Monoclinic PbHg2TeSSe from first principles

This crystal was modelled from CdHg2S2Se (Cmc21) by replacing 50% of the S by Te in an ordered pattern, then replacing Cd by Pb.

Method
We optimised the atoms and lattice with plane-wave PBEsol in our DFT code, keeping the symmetry. We then ran the hybrid HSE06 (VASP) and HLE17 (VASP) on the result.

Computing times, on virtual CPUs of a shared Intel Xeon server
Method | k-points | One run
PBEsol (our DFT code) | 4×4×4 | 3.7 min on 1 CPU
HLE17 (VASP) | 4×4×4 | not given
r2SCAN (our DFT code) | 4×4×4 | 2.1 min on 2 CPUs
HSE06 (VASP) | 2×2×2 | not given
HSE12 (VASP) | 2×2×2 | not given
One run is the wall time to compute the 12-atom cell from scratch, at fixed geometry with those k-points, plus any analysis of its bands, orbitals and charges, which differs between methods.

The cell's proportions changed by 24% as it relaxed. Spin-orbit coupling is left out of the properties listed below, though the crystal holds Hg, Pb and Te. The formation energy's elemental references include the S8 molecule. HLE17 is the meta-GGA TPSS with its exchange raised by a quarter and its correlation halved, for band gaps.

Structure
The crystal is monoclinic (P21). Its primitive cell in fractional coordinates:
a, b, c = 8.329, 6.992, 6.979 Å; α, β, γ = 90°, 90°, 64.76°
S 0.0399 0.2983 0.3677
S 0.9601 0.7017 0.8677
Te 0.6663 0.9821 0.383
Te 0.3337 0.0179 0.883
Se 0.7029 0.3485 0.8822
Se 0.2971 0.6515 0.3822
Pb 0.686 0.3996 0.4771
Pb 0.314 0.6004 0.9771
Hg 0.007 0.3424 0.006
Hg 0.993 0.6576 0.506
Hg 0.6718 0.9977 0.9801
Hg 0.3282 0.0023 0.4801

Properties
Property | Method and value
Band gap (eV) | PBEsol gives 1.01, HSE06 gives 1.77, HLE17 gives 1.55
Formation energy (eV/atom) | PBEsol gives −0.199
Volume per atom (Å³) | PBEsol gives 30.64
Bulk modulus (GPa) | PBEsol gives 26
Harmonic-mean electron mass (m_e) | PBEsol gives 0.293, HLE17 gives 0.386

In PBEsol the gap is indirect. The machine-learned potential PET-MAD-S 1.6 has no result, as it relaxes the crystal to another structure.

Stability
At 0 K, PBEsol finds a vibration that is very soft or unstable.